Crystal record: CdHgAsF (P-6m2)

CdHgAsF was derived from CdHgAsCl (P3m1; itself made from CdS by substitution) by replacing Cl by F.

Method
Structure relaxed by PBE+D3(BJ) in the program VASP.

Computing times, on virtual CPUs of a shared server
Method | k-points | One run
PBE+D3(BJ) (VASP) | 11×11×6 | 1.8 min on 1 CPU
One run is the wall time to compute the 4-atom cell from scratch, at fixed geometry with those k-points, plus any analysis of its bands, orbitals and charges, which differs between methods.

The cell's proportions changed by 26% as it relaxed. A machine-learned potential finds that this structure, once disturbed, distorts and gains at least 120 meV per atom. The density of states is a broadened average over interpolated bands, and can be 20% or more from the value at the Fermi level itself. The Fermi velocity is from interpolated bands, which at times puts it 10 to 20% too low.

Structure
The crystal is hexagonal (P-6m2). Its primitive cell in extended XYZ format, in Å:
4
Lattice="4.4573 0 0 -2.2287 3.8601 0 0 0 5.411" pbc="T T T"
F 0 0 5.078
As 2.229 1.287 2.373
Cd 2.229 1.287 5.078
Hg 0 0 2.373

Properties
Formation energy (eV/atom): PBE+D3(BJ) gives −0.623
Volume per atom (Å³): PBE+D3(BJ) gives 23.28
Density of states at E_F (states/eV per atom): PBE+D3(BJ) gives 0.16
Mean Fermi velocity (10⁵ m/s): PBE+D3(BJ) gives 5.9

It has no band gap in PBE+D3(BJ).